Tetragonal PdAuAgCu from first principles

PdAuAgCu was built from PdAuAgIn (I-4m2) by replacing In by Cu.

How was it computed?
Structure relaxed by r2SCAN in our DFT code. Relaxed separately: the hybrid HSE06 (our DFT code), PBEsol (our DFT code) and the machine-learned potential PET-OMat-S.

Computing times, on virtual CPUs of a shared AMD EPYC server
Method | k-points | One run
r2SCAN (our DFT code) | 12×12×12 | 1.7 min on 1 CPU
r2SCAN (GPAW) | 12×12×12 | not given
PBEsol (our DFT code) | 12×12×12 | 68 s on 1 CPU
HSE06 (our DFT code) | 10×10×10 | 1.7 min on 8 CPUs
PET-OMat-S | n/a | under 1 s on 1 CPU
One run is the wall time to compute the 4-atom cell from scratch, at fixed geometry with those k-points, plus any analysis of its bands, orbitals and charges, which differs between methods.

The Fermi velocity is from interpolated bands, which at times puts it 10 to 20% too low. HSE06 tends to make a metal's bands too wide and its moments too large, so a GGA is often nearer to measurement. The density of states is a broadened average over interpolated bands, and can be 20% or more from the value at the Fermi level itself.

What does the calculation predict?
Property | r2SCAN | HSE06 | PBEsol | PET-OMat-S
Formation energy (eV/atom) | −0.083 | −0.133 | −0.067 | −0.084
Volume per atom (Å³) | 15.32 | 15.57 | 14.91 | 15.71
Bulk modulus (GPa) | n/a | n/a | 165 | 129
Density of states at E_F (states/eV per atom) | 0.28 | 0.23 | 0.30 | n/a
Shear modulus (GPa) | n/a | n/a | 42 | 34
Debye temperature from elasticity (K) | n/a | n/a | 243 | 220
Highest phonon at Γ (cm⁻¹) | 199 | n/a | 210 | 190
Mean Fermi velocity (10⁵ m/s) | 9.8 | 11.6 | 9.2 | n/a

It has no band gap in r2SCAN. It has none in HSE06 either.

What is known of its stability?
At 0 K, r2SCAN finds no imaginary vibration at the zone centre.

Where are the atoms?
data_PdAuAgCu
_symmetry_space_group_name_H-M 'I-4m2'
_symmetry_Int_Tables_number 119
_cell_length_a 4.003
_cell_length_b 4.003
_cell_length_c 7.646
_cell_angle_alpha 90
_cell_angle_beta 90
_cell_angle_gamma 90
loop_
_atom_site_label
_atom_site_fract_x
_atom_site_fract_y
_atom_site_fract_z
Pd1 0 0 0
Ag1 0.5 0 0.25
Cu1 0 0.5 0.25
Au1 0 0 0.5